Trigonal Au2AgGa2 from first principles

This crystal was modelled from Pt2ZnGa2 (P-3m1) by replacing Zn by Ag, then replacing Pt by Au.

How was it computed?
r2SCAN: meta-GGA DFT (our DFT code), gave the structure
HSE06: hybrid DFT (our DFT code), relaxed for itself
PBEsol: plane-wave DFT (our DFT code), relaxed for itself
PET-OMat-S: machine-learned potential, relaxed for itself

Computing times, on virtual CPUs of a shared AMD EPYC server
Method | k-points | One run
r2SCAN (our DFT code) | 10×10×7 | 33 s on 1 CPU
r2SCAN (VASP) | 10×10×7 | not given
PBEsol (our DFT code) | 10×10×7 | 28 s on 1 CPU
LAK (VASP) | 10×10×7 | not given
r2SCAN-L (VASP) | 10×10×7 | not given
HISS (our DFT code) | 8×8×6 | 44 s on 4 CPUs
HSE06 (our DFT code) | 8×8×6 | 36 s on 4 CPUs
RPA@PBEsol (VASP) | n/a | not given
PET-OMat-S | n/a | under 1 s on 1 CPU
One run is the wall time to compute the 5-atom cell from scratch, at fixed geometry with those k-points, plus any analysis of its bands, orbitals and charges, which differs between methods. The RPA's time for a cell covers about twenty starts of its program, on the primitive cell and several k-meshes, which count as one run.

HSE06 tends to make a metal's bands too wide and its moments too large, so a GGA is often nearer to measurement. The density of states is a broadened average over interpolated bands, and can be 20% or more from the value at the Fermi level itself.

What does the calculation predict?
Property | r2SCAN | HSE06 | PBEsol | PET-OMat-S
Formation energy (eV/atom) | −0.149 | −0.161 | −0.162 | −0.171
Volume per atom (Å³) | 18.69 | 18.99 | 18.29 | 19.44
Bulk modulus (GPa) | n/a | 82 | 105 | 77
Density of states at E_F (states/eV per atom) | 0.27 | 0.20 | 0.28 | n/a
Highest phonon at Γ (cm⁻¹) | 172 | 222 | 181 | 175

It has no band gap in r2SCAN. It has none in HISS or HSE06 either.

What is known of its stability?
At 0 K, r2SCAN finds no imaginary vibration at the zone centre. The RPA's numerical error is about 5 meV per atom in a crystal with a clear gap and 15 in one without, or at times three times that, so it doesn't resolve smaller differences. In RPA@PBEsol (VASP), at the r2SCAN geometry and so with some strain energy, this crystal's formation energy from the elements is −0.112 eV/atom.

Where are the atoms?
The crystal is trigonal, P-3m1 (No. 164), with a = 4.468 Å, c = 5.406 Å. Its sites are Ag 1a (0, 0, 0); Ga 2d (2/3, 1/3, 0.313); Au 2d (1/3, 2/3, 0.214).